Relaxed structures: TiVMo2N4

Films of TiVMo2N4 with (11-20) faces were cut to different thicknesses. Each has the bulk's composition, and bare surfaces. The in-plane lattice was held at the bulk's, and all atoms relaxed.

TiVMo2N4 (P3m1), relaxed in r2SCAN:
{"group": "P3m1", "cell": {"a": 2.835, "c": 11.007}, "sites": [["Mo", "1a", 0, 0, 0.4955], ["Mo", "1a", 0, 0, 0.7564], ["N", "1b", "1/3", "2/3", 0.1171], ["N", "1b", "1/3", "2/3", 0.3687], ["N", "1c", "2/3", "1/3", 0.6336], ["N", "1c", "2/3", "1/3", 0.8825], ["Ti", "1a", 0, 0, 0.2436], ["V", "1a", 0, 0, 0.0026]]}

TiVMo2N4 (P3m1), relaxed in PBEsol:
{"group": "P3m1", "cell": {"a": 2.815, "c": 10.96}, "sites": [["Mo", "1a", 0, 0, 0.4959], ["Mo", "1a", 0, 0, 0.756], ["N", "1b", "1/3", "2/3", 0.1178], ["N", "1b", "1/3", "2/3", 0.3693], ["N", "1c", "2/3", "1/3", 0.6325], ["N", "1c", "2/3", "1/3", 0.882], ["Ti", "1a", 0, 0, 0.2438], ["V", "1a", 0, 0, 0.0027]]}

The (11-20) surface of TiVMo2N4 (P3m1), 4.2 Å film, relaxed in r2SCAN:
24
Lattice="11.0071 0 0 0 4.9102 0 0 0 15.8145" pbc="T T F"
Ti 8.277 2.265 6.544
N 1.2 3.967 6.55
N 4.136 4.099 6.541
N 6.886 0.965 6.594
N 9.726 0.97 6.559
V 0.01 2.376 6.746
Mo 5.481 2.517 6.667
Mo 2.712 2.619 6.698
Mo 2.707 0 7.907
Ti 8.333 0.087 7.907
N 1.256 1.505 7.907
N 4.177 1.559 7.907
N 7.033 3.316 7.907
N 9.664 3.298 7.907
V 0.014 4.777 7.907
Mo 5.533 4.823 7.907
V 0.01 2.376 9.068
Mo 5.481 2.517 9.148
Mo 2.712 2.619 9.117
N 6.886 0.965 9.221
N 9.726 0.97 9.255
Ti 8.277 2.265 9.271
N 1.2 3.967 9.265
N 4.136 4.099 9.274

The (11-20) surface of TiVMo2N4 (P3m1), 4.2 Å film, relaxed in PBEsol:
24
Lattice="10.9596 0 0 0 4.8751 0 0 0 15.8145" pbc="T T F"
N 6.865 0.945 6.604
N 9.688 0.954 6.589
Ti 8.258 2.264 6.551
N 1.213 3.948 6.557
N 4.114 4.046 6.553
V 0.008 2.383 6.739
Mo 5.464 2.458 6.67
Mo 2.702 2.602 6.685
Ti 8.286 0.078 7.907
N 1.258 1.524 7.907
N 4.13 1.546 7.907
N 6.973 3.27 7.907
N 9.621 3.261 7.907
Mo 5.513 4.823 7.907
V 10.948 4.797 7.907
Mo 2.685 4.874 7.907
V 0.008 2.383 9.075
Mo 5.464 2.458 9.145
Mo 2.702 2.602 9.13
N 6.865 0.945 9.211
N 9.688 0.954 9.226
Ti 8.258 2.264 9.264
N 1.213 3.948 9.257
N 4.114 4.046 9.262

The (11-20) surface of TiVMo2N4 (P3m1), 5.6 Å film, relaxed in r2SCAN:
32
Lattice="11.0071 0 0 0 4.9102 0 0 0 17.2217" pbc="T T F"
N 1.218 3.958 6.54
N 4.154 4.052 6.539
N 6.883 0.953 6.597
N 9.768 0.987 6.577
Ti 8.272 2.285 6.553
Mo 2.676 2.577 6.652
V -0.001 2.392 6.837
Mo 5.458 2.432 6.807
V 0.018 4.874 7.71
N 9.689 3.342 7.826
N 7.039 3.357 7.79
Mo 2.695 4.874 7.826
Mo 5.55 4.892 7.827
Ti 8.352 0.064 7.866
N 1.295 1.563 7.896
N 3.985 1.59 7.911
N 1.295 4.018 9.326
N 3.985 4.045 9.311
N 7.039 0.902 9.432
N 9.689 0.887 9.395
Mo 2.695 2.419 9.396
Mo 5.55 2.437 9.395
Ti 8.352 2.519 9.355
V 0.018 2.419 9.511
V -0.001 4.848 10.385
Mo 5.458 4.887 10.415
Mo 2.676 0.122 10.57
N 6.883 3.408 10.624
N 9.768 3.442 10.645
N 1.218 1.502 10.682
N 4.154 1.597 10.682
Ti 8.272 4.74 10.669

The (11-20) surface of TiVMo2N4 (P3m1), 5.6 Å film, relaxed in PBEsol:
32
Lattice="10.9596 0 0 0 4.8751 0 0 0 17.2217" pbc="T T F"
N 4.133 4.005 6.541
N 6.866 0.943 6.607
N 9.712 0.984 6.626
Ti 8.25 2.296 6.563
N 1.222 3.935 6.566
Mo 2.676 2.565 6.663
V -0.001 2.397 6.847
Mo 5.451 2.409 6.777
Ti 8.297 0.048 7.848
N 6.974 3.299 7.841
N 9.622 3.305 7.846
V 0.003 4.85 7.761
Mo 2.69 4.844 7.833
Mo 5.525 4.859 7.843
N 1.298 1.562 7.905
N 3.999 1.573 7.917
N 1.298 3.999 9.317
N 3.999 4.011 9.305
N 6.974 0.861 9.381
N 9.622 0.867 9.376
Mo 2.69 2.407 9.388
Mo 5.525 2.421 9.379
Ti 8.297 2.486 9.374
V 0.003 2.412 9.46
V -0.001 4.834 10.374
Mo 5.451 4.847 10.445
Mo 2.676 0.128 10.558
N 6.866 3.381 10.614
N 9.712 3.422 10.596
N 1.222 1.498 10.656
N 4.133 1.568 10.681
Ti 8.25 4.734 10.659

The (11-20) surface of TiVMo2N4 (P3m1), 7.0 Å film, relaxed in r2SCAN:
40
Lattice="11.0071 0 0 0 4.9102 0 0 0 18.629" pbc="T T F"
N 6.902 0.897 6.505
Ti 8.316 2.266 6.535
N 1.219 4.016 6.511
N 9.758 0.997 6.578
Mo 2.757 2.599 6.588
N 4.144 3.992 6.581
Mo 5.47 2.257 6.687
V 0.008 2.518 6.779
V 10.986 0.077 7.686
N 6.923 3.294 7.81
Mo 5.534 0.019 7.851
Ti 8.326 0.045 7.881
N 1.314 1.633 7.875
N 3.982 1.601 7.916
N 9.716 3.336 7.872
Mo 2.669 4.887 7.853
N 6.996 0.807 9.314
N 9.742 0.841 9.314
Mo 5.547 2.371 9.314
V 10.975 2.389 9.314
Mo 2.672 2.454 9.314
Ti 8.324 2.464 9.314
N 1.31 4.099 9.314
N 4.03 4.09 9.314
Ti 8.326 0.045 10.748
N 3.982 1.601 10.713
Mo 5.534 0.019 10.778
N 1.314 1.633 10.754
N 6.923 3.294 10.819
N 9.716 3.336 10.757
Mo 2.669 4.887 10.776
V 10.986 0.077 10.943
Mo 5.47 2.257 11.942
V 0.008 2.518 11.85
Mo 2.757 2.599 12.041
N 4.144 3.992 12.048
N 6.902 0.897 12.124
N 9.758 0.997 12.051
Ti 8.316 2.266 12.094
N 1.219 4.016 12.118

The (11-20) surface of TiVMo2N4 (P3m1), 7.0 Å film, relaxed in PBEsol:
40
Lattice="10.9596 0 0 0 4.8751 0 0 0 18.629" pbc="T T F"
N 6.874 0.898 6.546
Ti 8.274 2.269 6.544
N 9.706 0.989 6.62
Mo 2.725 2.576 6.607
N 1.226 3.977 6.552
N 4.119 3.969 6.579
Mo 5.46 2.292 6.697
V 0.007 2.477 6.796
V 10.941 0.048 7.74
Mo 5.506 0.006 7.848
N 6.904 3.263 7.84
Ti 8.288 0.045 7.877
N 1.311 1.612 7.895
N 3.989 1.589 7.916
N 9.66 3.3 7.891
Mo 2.664 4.855 7.861
N 6.947 0.806 9.314
N 9.677 0.825 9.314
Mo 2.673 2.435 9.314
Mo 5.525 2.396 9.314
Ti 8.285 2.436 9.314
V 10.929 2.389 9.314
N 1.305 4.072 9.314
N 4.024 4.065 9.314
N 1.311 1.612 10.734
N 3.989 1.589 10.713
N 9.66 3.3 10.738
Mo 5.506 0.006 10.781
Ti 8.288 0.045 10.752
N 6.904 3.263 10.789
Mo 2.664 4.855 10.768
V 10.941 0.048 10.889
V 0.007 2.477 11.833
Mo 5.46 2.292 11.931
N 9.706 0.989 12.009
Mo 2.725 2.576 12.022
N 6.874 0.898 12.083
Ti 8.274 2.269 12.085
N 1.226 3.977 12.077
N 4.119 3.969 12.05
